Crystal record: Mn2HF (P-4m2)

Mn2HF was derived from Ti2HF (P-4m2; itself made from TiH by substitution) by replacing Ti by Mn.

The geometry is from PBE (Quantum ESPRESSO, 45 Ry cutoff) under symmetry constraints. Values from the machine-learned potential MACE-MPA-0 follow a separate relaxation.

Computing times, on virtual CPUs of a shared server
Method | k-points | One run
PBE (Quantum ESPRESSO) | 12×12×7 | 86 s on 2 CPUs
MACE-MPA-0 | n/a | under 1 s on 1 CPU
One run is the wall time to compute the 4-atom cell from scratch, at fixed geometry with those k-points, plus any analysis of its bands, orbitals and charges, which differs between methods.

The density of states is a broadened average over interpolated bands, and can be 20% or more from the value at the Fermi level itself. The formation energy's elemental references include antiferromagnetic fcc Mn. The Fermi velocity is from interpolated bands, which at times puts it 10 to 20% too low. Bulk Mn2HF was computed with parallel spins. At its relaxed geometry under PBE, the lower of two antiparallel starts ends about 120 meV per magnetic atom higher, and no other order was tried.

Formation energy (eV/atom): PBE gives −0.535
Spin moment per atom (μB): PBE gives 1.88
Volume per atom (Å³): PBE gives 11.24, MACE-MPA-0 gives 14.56
Density of states at E_F (states/eV per atom): PBE gives 0.30
Mean Fermi velocity (10⁵ m/s): PBE gives 3.7

It has no band gap in PBE, and the states at the Fermi level are mainly Mn d. In GPAW, PBE gives a formation energy of −0.469 eV/atom.

At 0 K, MACE-MPA-0 finds it unstable against strain.

The crystal is tetragonal (P-4m2). Its primitive cell in POSCAR format:
Mn2HF
1.0
2.902 0 0
0 2.902 0
0 0 5.3392
H F Mn
1 1 2
Direct
0 0 0.5
0 0 0
0.5 0 0.3172
0 0.5 0.6828